Relaxed structures: SrSi2

In SrSi2, every Sr atom was replaced by Ca, Ba or La. Each began in the structure of SrSi2, and the atoms and the lattice relaxed within its symmetry.

SrSi2 (P4132), relaxed in WC (GPAW):
{"group": "P4_132", "cell": {"a": 6.506}, "sites": [["Si", "8c", 0.0772, 0.0772, 0.0772], ["Sr", "4a", 0.125, 0.625, 0.875]]}

SrSi2 (P4132), relaxed in revTPSS (VASP):
{"group": "P4_132", "cell": {"a": 6.524}, "sites": [["Si", "8c", 0.0781, 0.0781, 0.0781], ["Sr", "4a", 0.125, 0.625, 0.875]]}

CaSi2 (P4132), relaxed in r2SCAN (VASP):
{"group": "P4_132", "cell": {"a": 6.359}, "sites": [["Ca", "4a", 0.125, 0.625, 0.875], ["Si", "8c", 0.0726, 0.0726, 0.0726]]}

CaSi2 (P4132), relaxed in WC (GPAW):
{"group": "P4_132", "cell": {"a": 6.332}, "sites": [["Ca", "4a", 0.125, 0.625, 0.875], ["Si", "8c", 0.0711, 0.0711, 0.0711]]}

CaSi2 (P4132), relaxed in revTPSS (VASP):
{"group": "P4_132", "cell": {"a": 6.35}, "sites": [["Ca", "4a", 0.125, 0.625, 0.875], ["Si", "8c", 0.0725, 0.0725, 0.0725]]}

BaSi2 (P4132), relaxed in r2SCAN (VASP):
{"group": "P4_132", "cell": {"a": 6.736}, "sites": [["Ba", "4a", 0.125, 0.625, 0.875], ["Si", "8c", 0.0823, 0.0823, 0.0823]]}

BaSi2 (P4132), relaxed in WC (GPAW):
{"group": "P4_132", "cell": {"a": 6.689}, "sites": [["Ba", "4a", 0.125, 0.625, 0.875], ["Si", "8c", 0.0815, 0.0815, 0.0815]]}

BaSi2 (P4132), relaxed in revTPSS (VASP):
{"group": "P4_132", "cell": {"a": 6.699}, "sites": [["Ba", "4a", 0.125, 0.625, 0.875], ["Si", "8c", 0.0817, 0.0817, 0.0817]]}

LaSi2 (P4132), unstable to distortion according to a learned potential, relaxed in r2SCAN (VASP):
{"group": "P4_132", "cell": {"a": 6.436}, "sites": [["La", "4a", 0.125, 0.625, 0.875], ["Si", "8c", 0.0774, 0.0774, 0.0774]]}

LaSi2 (P4132), unstable to distortion according to a learned potential, relaxed in revTPSS (VASP):
{"group": "P4_132", "cell": {"a": 6.383}, "sites": [["La", "4a", 0.125, 0.625, 0.875], ["Si", "8c", 0.0759, 0.0759, 0.0759]]}

LaSi2 (P4132), held on the lattice of SrSi2, relaxed in r2SCAN (VASP):
{"group": "P4_132", "cell": {"a": 6.541}, "sites": [["La", "4a", 0.125, 0.625, 0.875], ["Si", "8c", 0.0782, 0.0782, 0.0782]]}

LaSi2 (P4132), held on the lattice of SrSi2, relaxed in PBEsol (VASP):
{"group": "P4_132", "cell": {"a": 6.493}, "sites": [["La", "4a", 0.125, 0.625, 0.875], ["Si", "8c", 0.0756, 0.0756, 0.0756]]}

LaSi2 (P4132), held on the lattice of SrSi2, relaxed in revTPSS (VASP):
{"group": "P4_132", "cell": {"a": 6.521}, "sites": [["La", "4a", 0.125, 0.625, 0.875], ["Si", "8c", 0.0767, 0.0767, 0.0767]]}
